Tetragonal CdLaScO4 from first principles

This crystal was modelled from MgLaScO4 (I4mm; itself made from MgLa2O4 by substitution) by replacing Mg by Cd.

Method
We optimised the atoms and lattice with plane-wave PBEsol in VASP, keeping the symmetry. We then ran SCAN (VASP) on the result. For comparison we relaxed it with the machine-learned potential SevenNet-l3i5.

Computing times, on virtual CPUs of a shared server
Method | k-points | One run
PBEsol (VASP) | 7×7×7 | 2.4 min on 1 CPU
SCAN (VASP) | 7×7×7 | 6.4 min on 1 CPU
SevenNet-l3i5 | n/a | under 1 s on 1 CPU
One run is the wall time to compute the 7-atom cell from scratch, at fixed geometry with those k-points, plus any analysis of its bands, orbitals and charges, which differs between methods.

A machine-learned potential finds that this structure, once disturbed, distorts and gains at least 520 meV per atom.

Properties
Property | PBEsol | SevenNet-l3i5 | SCAN
Band gap (eV) | 0.89 | n/a | 1.23
Formation energy (eV/atom) | −2.281 | −2.217 | n/a
Volume per atom (Å³) | 14.19 | 15.18 | n/a
Harmonic-mean electron mass (m_e) | 0.676 | n/a | 0.677
Harmonic-mean hole mass (m_e) | 1.14 | n/a | 1.16

In PBEsol the gap is indirect; the valence edge is mainly O p; the conduction edge is mainly La d.

Stability
At 0 K, SevenNet-l3i5 finds it unstable, with imaginary vibration at the zone centre (down to 170i cm⁻¹).

Structure
data_CdLaScO4
_symmetry_space_group_name_H-M 'I4mm'
_symmetry_Int_Tables_number 107
_cell_length_a 4.087
_cell_length_b 4.087
_cell_length_c 11.896
_cell_angle_alpha 90
_cell_angle_beta 90
_cell_angle_gamma 90
loop_
_atom_site_label
_atom_site_fract_x
_atom_site_fract_y
_atom_site_fract_z
O1 0 0.5 0.0315
O2 0 0 0.1875
O3 0 0 0.7908
Cd1 0 0 0.9834
Sc1 0 0 0.6247
La1 0 0 0.3506

Sc has 5 O at 1.98 to 2.32 Å; Cd has 6 O at 2.12 to 2.43 Å.